Relaxed structures: Cd5Zn2Se7

Biaxial strain was applied to Cd5Zn2Se7 in the (0001) plane. Positive strain is tensile. Indices refer to the conventional cell of the ordered crystal (R3m). On the cubic axes of the simpler crystal in which Zn and Cd aren't told apart, (0001) is of the type {111}. The atoms and the rest of the lattice relaxed, so that the only stress is the imposed one.

Cd5Zn2Se7 (R3m), relaxed in HSE06 (VASP):
{"group": "R3m", "cell": {"a": 4.247, "c": 73.331}, "sites": [["Cd", "3a", 0, 0, 0.2834], ["Cd", "3a", 0, 0, 0.4314], ["Cd", "3a", 0, 0, 0.7154], ["Cd", "3a", 0, 0, 0.8574], ["Cd", "3a", 0, 0, 0.9994], ["Se", "3a", 0, 0, 0.0355], ["Se", "3a", 0, 0, 0.1776], ["Se", "3a", 0, 0, 0.3195], ["Se", "3a", 0, 0, 0.4676], ["Se", "3a", 0, 0, 0.6036], ["Se", "3a", 0, 0, 0.7515], ["Se", "3a", 0, 0, 0.8936], ["Zn", "3a", 0, 0, 0.144], ["Zn", "3a", 0, 0, 0.57]]}

Cd5Zn2Se7 (R3m), relaxed in PBEsol (VASP):
{"group": "R3m", "cell": {"a": 4.207, "c": 72.674}, "sites": [["Cd", "3a", 0, 0, 0.2833], ["Cd", "3a", 0, 0, 0.4316], ["Cd", "3a", 0, 0, 0.7155], ["Cd", "3a", 0, 0, 0.8575], ["Cd", "3a", 0, 0, 0.9994], ["Se", "3a", 0, 0, 0.0355], ["Se", "3a", 0, 0, 0.1775], ["Se", "3a", 0, 0, 0.3194], ["Se", "3a", 0, 0, 0.4678], ["Se", "3a", 0, 0, 0.6034], ["Se", "3a", 0, 0, 0.7516], ["Se", "3a", 0, 0, 0.8937], ["Zn", "3a", 0, 0, 0.144], ["Zn", "3a", 0, 0, 0.5699]]}

Cd5Zn2Se7 (R3m), +0.5% biaxial strain in the (0001) plane, relaxed in HSE06 (VASP):
{"group": "R3m", "cell": {"a": 4.268, "c": 73.045}, "sites": [["Cd", "3a", 0, 0, 0.2833], ["Cd", "3a", 0, 0, 0.4313], ["Cd", "3a", 0, 0, 0.7152], ["Cd", "3a", 0, 0, 0.8573], ["Cd", "3a", 0, 0, 0.9993], ["Se", "3a", 0, 0, 0.0356], ["Se", "3a", 0, 0, 0.1777], ["Se", "3a", 0, 0, 0.3196], ["Se", "3a", 0, 0, 0.4677], ["Se", "3a", 0, 0, 0.6038], ["Se", "3a", 0, 0, 0.7515], ["Se", "3a", 0, 0, 0.8937], ["Zn", "3a", 0, 0, 0.144], ["Zn", "3a", 0, 0, 0.57]]}

Cd5Zn2Se7 (R3m), +0.5% biaxial strain in the (0001) plane, relaxed in PBEsol (VASP):
{"group": "R3m", "cell": {"a": 4.228, "c": 72.377}, "sites": [["Cd", "3a", 0, 0, 0.0007], ["Cd", "3a", 0, 0, 0.1426], ["Cd", "3a", 0, 0, 0.2846], ["Cd", "3a", 0, 0, 0.5685], ["Cd", "3a", 0, 0, 0.7168], ["Se", "3a", 0, 0, 0.1062], ["Se", "3a", 0, 0, 0.2484], ["Se", "3a", 0, 0, 0.3965], ["Se", "3a", 0, 0, 0.5321], ["Se", "3a", 0, 0, 0.6805], ["Se", "3a", 0, 0, 0.8224], ["Se", "3a", 0, 0, 0.9644], ["Zn", "3a", 0, 0, 0.4302], ["Zn", "3a", 0, 0, 0.8561]]}

Cd5Zn2Se7 (R3m), +0.5% biaxial strain in the (0001) plane, relaxed in r2SCAN (VASP):
{"group": "R3m", "cell": {"a": 4.256, "c": 72.95}, "sites": [["Cd", "3a", 0, 0, 0.2832], ["Cd", "3a", 0, 0, 0.4315], ["Cd", "3a", 0, 0, 0.7154], ["Cd", "3a", 0, 0, 0.8573], ["Cd", "3a", 0, 0, 0.9993], ["Se", "3a", 0, 0, 0.0356], ["Se", "3a", 0, 0, 0.1776], ["Se", "3a", 0, 0, 0.3194], ["Se", "3a", 0, 0, 0.4679], ["Se", "3a", 0, 0, 0.6035], ["Se", "3a", 0, 0, 0.7516], ["Se", "3a", 0, 0, 0.8937], ["Zn", "3a", 0, 0, 0.144], ["Zn", "3a", 0, 0, 0.5699]]}

Cd5Zn2Se7 (R3m), +1% biaxial strain in the (0001) plane, relaxed in HSE06 (VASP):
{"group": "R3m", "cell": {"a": 4.289, "c": 72.766}, "sites": [["Cd", "3a", 0, 0, 0.2832], ["Cd", "3a", 0, 0, 0.4312], ["Cd", "3a", 0, 0, 0.7151], ["Cd", "3a", 0, 0, 0.8572], ["Cd", "3a", 0, 0, 0.9992], ["Se", "3a", 0, 0, 0.0356], ["Se", "3a", 0, 0, 0.1778], ["Se", "3a", 0, 0, 0.3197], ["Se", "3a", 0, 0, 0.4677], ["Se", "3a", 0, 0, 0.6039], ["Se", "3a", 0, 0, 0.7516], ["Se", "3a", 0, 0, 0.8938], ["Zn", "3a", 0, 0, 0.144], ["Zn", "3a", 0, 0, 0.57]]}

Cd5Zn2Se7 (R3m), +1% biaxial strain in the (0001) plane, relaxed in PBEsol (VASP):
{"group": "R3m", "cell": {"a": 4.249, "c": 72.083}, "sites": [["Cd", "3a", 0, 0, 0.2831], ["Cd", "3a", 0, 0, 0.4313], ["Cd", "3a", 0, 0, 0.7153], ["Cd", "3a", 0, 0, 0.8573], ["Cd", "3a", 0, 0, 0.9992], ["Se", "3a", 0, 0, 0.0357], ["Se", "3a", 0, 0, 0.1777], ["Se", "3a", 0, 0, 0.3196], ["Se", "3a", 0, 0, 0.4679], ["Se", "3a", 0, 0, 0.6037], ["Se", "3a", 0, 0, 0.7517], ["Se", "3a", 0, 0, 0.8938], ["Zn", "3a", 0, 0, 0.1439], ["Zn", "3a", 0, 0, 0.5698]]}

Cd5Zn2Se7 (R3m), +1% biaxial strain in the (0001) plane, relaxed in r2SCAN (VASP):
{"group": "R3m", "cell": {"a": 4.277, "c": 72.662}, "sites": [["Cd", "3a", 0, 0, 0.2831], ["Cd", "3a", 0, 0, 0.4314], ["Cd", "3a", 0, 0, 0.7153], ["Cd", "3a", 0, 0, 0.8573], ["Cd", "3a", 0, 0, 0.9992], ["Se", "3a", 0, 0, 0.0356], ["Se", "3a", 0, 0, 0.1777], ["Se", "3a", 0, 0, 0.3195], ["Se", "3a", 0, 0, 0.468], ["Se", "3a", 0, 0, 0.6036], ["Se", "3a", 0, 0, 0.7517], ["Se", "3a", 0, 0, 0.8938], ["Zn", "3a", 0, 0, 0.144], ["Zn", "3a", 0, 0, 0.5699]]}

Cd5Zn2Se7 (R3m), +1.5% biaxial strain in the (0001) plane, relaxed in HSE06 (VASP):
{"group": "R3m", "cell": {"a": 4.31, "c": 72.503}, "sites": [["Cd", "3a", 0, 0, 0.0009], ["Cd", "3a", 0, 0, 0.1429], ["Cd", "3a", 0, 0, 0.2849], ["Cd", "3a", 0, 0, 0.5689], ["Cd", "3a", 0, 0, 0.7169], ["Se", "3a", 0, 0, 0.1062], ["Se", "3a", 0, 0, 0.2483], ["Se", "3a", 0, 0, 0.396], ["Se", "3a", 0, 0, 0.5322], ["Se", "3a", 0, 0, 0.6802], ["Se", "3a", 0, 0, 0.8221], ["Se", "3a", 0, 0, 0.9643], ["Zn", "3a", 0, 0, 0.43], ["Zn", "3a", 0, 0, 0.8561]]}

Cd5Zn2Se7 (R3m), +1.5% biaxial strain in the (0001) plane, relaxed in PBEsol (VASP):
{"group": "R3m", "cell": {"a": 4.27, "c": 71.792}, "sites": [["Cd", "3a", 0, 0, 0.2831], ["Cd", "3a", 0, 0, 0.4312], ["Cd", "3a", 0, 0, 0.7151], ["Cd", "3a", 0, 0, 0.8572], ["Cd", "3a", 0, 0, 0.9991], ["Se", "3a", 0, 0, 0.0357], ["Se", "3a", 0, 0, 0.1778], ["Se", "3a", 0, 0, 0.3197], ["Se", "3a", 0, 0, 0.468], ["Se", "3a", 0, 0, 0.6038], ["Se", "3a", 0, 0, 0.7518], ["Se", "3a", 0, 0, 0.8939], ["Zn", "3a", 0, 0, 0.1438], ["Zn", "3a", 0, 0, 0.5698]]}

Cd5Zn2Se7 (R3m), +1.5% biaxial strain in the (0001) plane, relaxed in r2SCAN (VASP):
{"group": "R3m", "cell": {"a": 4.299, "c": 72.376}, "sites": [["Cd", "3a", 0, 0, 0.283], ["Cd", "3a", 0, 0, 0.4313], ["Cd", "3a", 0, 0, 0.7152], ["Cd", "3a", 0, 0, 0.8572], ["Cd", "3a", 0, 0, 0.9991], ["Se", "3a", 0, 0, 0.0357], ["Se", "3a", 0, 0, 0.1778], ["Se", "3a", 0, 0, 0.3196], ["Se", "3a", 0, 0, 0.468], ["Se", "3a", 0, 0, 0.6037], ["Se", "3a", 0, 0, 0.7518], ["Se", "3a", 0, 0, 0.8939], ["Zn", "3a", 0, 0, 0.144], ["Zn", "3a", 0, 0, 0.5699]]}

Cd5Zn2Se7 (R3m), +1.5% biaxial strain in the (0001) plane, other dimensions held, relaxed in HSE06 (VASP):
{"group": "R3m", "cell": {"a": 4.31, "c": 73.33}, "sites": [["Cd", "3a", 0, 0, 0.0008], ["Cd", "3a", 0, 0, 0.1428], ["Cd", "3a", 0, 0, 0.2849], ["Cd", "3a", 0, 0, 0.5689], ["Cd", "3a", 0, 0, 0.7167], ["Se", "3a", 0, 0, 0.1063], ["Se", "3a", 0, 0, 0.2484], ["Se", "3a", 0, 0, 0.3961], ["Se", "3a", 0, 0, 0.5324], ["Se", "3a", 0, 0, 0.6803], ["Se", "3a", 0, 0, 0.8222], ["Se", "3a", 0, 0, 0.9644], ["Zn", "3a", 0, 0, 0.4299], ["Zn", "3a", 0, 0, 0.856]]}

Cd5Zn2Se7 (R3m), +1.5% biaxial strain in the (0001) plane, other dimensions held, relaxed in PBEsol (VASP):
{"group": "R3m", "cell": {"a": 4.27, "c": 72.673}, "sites": [["Cd", "3a", 0, 0, 0.2832], ["Cd", "3a", 0, 0, 0.4313], ["Cd", "3a", 0, 0, 0.7153], ["Cd", "3a", 0, 0, 0.8573], ["Cd", "3a", 0, 0, 0.9992], ["Se", "3a", 0, 0, 0.0356], ["Se", "3a", 0, 0, 0.1777], ["Se", "3a", 0, 0, 0.3196], ["Se", "3a", 0, 0, 0.4678], ["Se", "3a", 0, 0, 0.6037], ["Se", "3a", 0, 0, 0.7516], ["Se", "3a", 0, 0, 0.8938], ["Zn", "3a", 0, 0, 0.144], ["Zn", "3a", 0, 0, 0.5699]]}

Cd5Zn2Se7 (R3m), +1.5% biaxial strain in the (0001) plane, other dimensions held, relaxed in r2SCAN (VASP):
{"group": "R3m", "cell": {"a": 4.299, "c": 73.252}, "sites": [["Cd", "3a", 0, 0, 0.2831], ["Cd", "3a", 0, 0, 0.4314], ["Cd", "3a", 0, 0, 0.7153], ["Cd", "3a", 0, 0, 0.8573], ["Cd", "3a", 0, 0, 0.9992], ["Se", "3a", 0, 0, 0.0356], ["Se", "3a", 0, 0, 0.1777], ["Se", "3a", 0, 0, 0.3195], ["Se", "3a", 0, 0, 0.4679], ["Se", "3a", 0, 0, 0.6036], ["Se", "3a", 0, 0, 0.7517], ["Se", "3a", 0, 0, 0.8937], ["Zn", "3a", 0, 0, 0.1441], ["Zn", "3a", 0, 0, 0.57]]}
